SnGeSb4Se8 (C2/m)

This crystal was built from SnGeSb4Te8 (C2/m; itself made from GeBi2Te4 by substitution) by replacing Te by Se.

Method
The geometry is from rVV10 (420 eV cutoff) under symmetry constraints. Single-point runs followed with r2SCAN.

Computing times, on virtual CPUs of a shared Intel Xeon (Granite Rapids) server
Method | k-points | One run
rVV10 | 6×6×3 | 2.6 min on 2 CPUs
r2SCAN | 6×6×3 | 3.4 min on 8 CPUs
One run is the wall time to compute the 14-atom cell from scratch, at fixed geometry with those k-points, plus any analysis of its bands, orbitals and charges, which differs between methods.

The geometry comes from the rVV10 functional, which tends to make lattice constants too large, by up to about 3%.

Properties
Band gap (eV): rVV10 gives 0.00, r2SCAN gives 0.16
Formation energy (eV/atom): rVV10 gives −0.288
Volume per atom (Å³): rVV10 gives 27.64

It has no band gap in rVV10.

Structure
{"space_group": "C2/m (No. 12)", "abc_angstrom": [26.074, 4.142, 7.199], "angles": [90, 95.41, 90], "sites": [["Ge", "2a", 0, 0, 0], ["Sn", "2d", 0, 0.5, 0.5], ["Sb", "4i", 0.6396, 0, 0.2097], ["Sb", "4i", 0.1412, 0, 0.7159], ["Se", "4i", 0.2001, 0, 0.0625], ["Se", "4i", 0.3001, 0, 0.4296], ["Se", "4i", 0.4347, 0, 0.135], ["Se", "4i", 0.0671, 0, 0.3451]]}

Sn has 6 Se at 2.99 Å; Ge has 6 Se at 2.90 to 2.91 Å; Sb has 6 Se at 2.80 to 3.14 Å.